Relaxed structures: LiOsO3

In LiOsO3, a fraction x of the Os atoms was replaced by Nb. Every composition used one cell of 10 atoms with 2 of these sites, and the atoms and the lattice relaxed.

LiOsO3 (R-3c), relaxed in PBEsol (VASP):
{"group": "R-3c", "cell": {"a": 5.112, "c": 13.018}, "sites": [["Li", "6a", 0, 0, 0.25], ["O", "18e", 0, 0.3721, 0.75], ["Os", "6b", 0, 0, 0]]}
